Relaxed structures: AmO2

The crystal structure of AmO2 was changed from fluorite to rutile or anatase. The composition was held, and the atoms and the lattice relaxed within each structure's symmetry.

AmO2 (Fm-3m), spin-polarized, relaxed in PBEsol (VASP):
{"group": "Fm-3m", "cell": {"a": 5.319}, "sites": [["Am", "4a", 0, 0, 0], ["O", "8c", 0.25, 0.25, 0.25]]}

AmO2 (Fm-3m), spin-polarized, relaxed in r2SCAN (VASP):
{"group": "Fm-3m", "cell": {"a": 5.373}, "sites": [["Am", "4a", 0, 0, 0], ["O", "8c", 0.25, 0.25, 0.25]]}

AmO2 (Fm-3m), spin-polarized, relaxed in r2SCAN-L (VASP):
{"group": "Fm-3m", "cell": {"a": 5.383}, "sites": [["Am", "4a", 0, 0, 0], ["O", "8c", 0.25, 0.25, 0.25]]}

AmO2 (P42/mnm), spin-polarized, relaxed in r2SCAN (VASP):
{"group": "P4_2/mnm", "cell": {"a": 4.963, "c": 3.639}, "sites": [["Am", "2a", 0, 0, 0], ["O", "4f", 0.1897, 0.8103, 0.5]]}

AmO2 (P42/mnm), spin-polarized, relaxed in r2SCAN-L (VASP):
{"group": "P4_2/mnm", "cell": {"a": 4.985, "c": 3.63}, "sites": [["Am", "2a", 0, 0, 0], ["O", "4f", 0.1903, 0.8097, 0.5]]}

AmO2 (I41/amd), spin-polarized, relaxed in r2SCAN (VASP):
{"group": "I4_1/amd", "origin": 2, "cell": {"a": 4.259, "c": 11.241}, "sites": [["Am", "4a", 0, 0.25, 0.875], ["O", "8e", 0, 0.25, 0.0776]]}

AmO2 (I41/amd), spin-polarized, relaxed in r2SCAN-L (VASP):
{"group": "I4_1/amd", "origin": 2, "cell": {"a": 4.291, "c": 11.174}, "sites": [["Am", "4a", 0, 0.25, 0.875], ["O", "8e", 0, 0.25, 0.0768]]}
